Relaxed structures: Zr

Films of Zr with (11-20) faces were cut to different thicknesses. Each has the bulk's composition, and bare surfaces. The in-plane lattice was held at the bulk's, and all atoms relaxed.

Zr (P63/mmc), relaxed in r2SCAN (VASP):
{"group": "P6_3/mmc", "cell": {"a": 3.241, "c": 5.166}, "sites": [["Zr", "2c", "1/3", "2/3", 0.25]]}

The (11-20) surface of Zr (P63/mmc), 4.8 Å film, relaxed in r2SCAN (VASP):
6
Lattice="5.1661 0 0 0 5.6141 0 0 0 16.1841" pbc="T T F"
Zr 3.875 1.144 6.578
Zr 1.292 4.47 6.578
Zr 1.292 1.856 8.092
Zr 3.875 3.758 8.092
Zr 3.875 1.144 9.606
Zr 1.292 4.47 9.606

The (11-20) surface of Zr (P63/mmc), 4.8 Å film, relaxed in PBEsol (GPAW):
6
Lattice="5.116 0 0 0 5.5043 0 0 0 16.1841" pbc="T T F"
Zr 3.837 1.187 6.593
Zr 1.279 4.317 6.593
Zr 1.279 1.69 8.092
Zr 3.837 3.814 8.092
Zr 3.837 1.187 9.591
Zr 1.279 4.317 9.591

The (11-20) surface of Zr (P63/mmc), 6.4 Å film, relaxed in r2SCAN (VASP) (doubtful: the cell's symmetry or starting geometry may have kept it from a lower structure):
8
Lattice="5.1661 0 0 0 5.6141 0 0 0 17.7762" pbc="T T F"
Zr 3.875 1.404 6.595
Zr 1.292 4.211 6.595
Zr 1.292 1.404 8.155
Zr 3.875 4.211 8.155
Zr 3.875 1.404 9.621
Zr 1.292 4.211 9.621
Zr 1.292 1.404 11.181
Zr 3.875 4.211 11.181

The (11-20) surface of Zr (P63/mmc), 6.4 Å film, relaxed in PBEsol (GPAW):
8
Lattice="5.116 0 0 0 5.5043 0 0 0 17.7762" pbc="T T F"
Zr 3.837 1.376 6.643
Zr 1.279 4.128 6.643
Zr 1.279 1.376 8.151
Zr 3.837 4.128 8.151
Zr 3.837 1.376 9.625
Zr 1.279 4.128 9.625
Zr 1.279 1.376 11.133
Zr 3.837 4.128 11.133

The (11-20) surface of Zr (P63/mmc), 8.0 Å film, relaxed in r2SCAN (VASP):
10
Lattice="5.1661 0 0 0 5.6141 0 0 0 19.3682" pbc="T T F"
Zr 3.875 1.076 6.59
Zr 1.292 4.538 6.59
Zr 1.292 1.914 8.1
Zr 3.875 3.7 8.1
Zr 3.875 0.945 9.684
Zr 1.292 4.669 9.684
Zr 1.292 1.914 11.268
Zr 3.875 3.7 11.268
Zr 3.875 1.076 12.778
Zr 1.292 4.538 12.778

The (11-20) surface of Zr (P63/mmc), 8.0 Å film, relaxed in PBEsol (GPAW):
10
Lattice="5.116 0 0 0 5.5043 0 0 0 19.3682" pbc="T T F"
Zr 3.837 1.028 6.653
Zr 1.279 4.476 6.653
Zr 1.279 1.871 8.125
Zr 3.837 3.633 8.125
Zr 3.837 0.927 9.684
Zr 1.279 4.577 9.684
Zr 1.279 1.871 11.244
Zr 3.837 3.633 11.244
Zr 3.837 1.028 12.715
Zr 1.279 4.476 12.715

The (11-20) surface of Zr (P63/mmc), 9.6 Å film, relaxed in r2SCAN (VASP):
12
Lattice="5.1661 0 0 0 5.6141 0 0 0 20.9603" pbc="T T F"
Zr 3.875 1.08 6.562
Zr 1.292 4.534 6.562
Zr 1.292 1.904 8.079
Zr 3.875 3.71 8.079
Zr 3.875 0.957 9.67
Zr 1.292 4.658 9.67
Zr 1.292 1.85 11.29
Zr 3.875 3.764 11.29
Zr 3.875 0.903 12.881
Zr 1.292 4.711 12.881
Zr 1.292 1.727 14.398
Zr 3.875 3.887 14.398

The (11-20) surface of Zr (P63/mmc), 9.6 Å film, relaxed in PBEsol (GPAW):
12
Lattice="5.116 0 0 0 5.5043 0 0 0 20.9603" pbc="T T F"
Zr 3.837 1.047 6.634
Zr 1.279 4.458 6.634
Zr 1.279 1.857 8.116
Zr 3.837 3.648 8.116
Zr 3.837 0.944 9.69
Zr 1.279 4.561 9.69
Zr 1.279 1.809 11.27
Zr 3.837 3.696 11.27
Zr 3.837 0.896 12.845
Zr 1.279 4.609 12.845
Zr 1.279 1.706 14.326
Zr 3.837 3.799 14.326
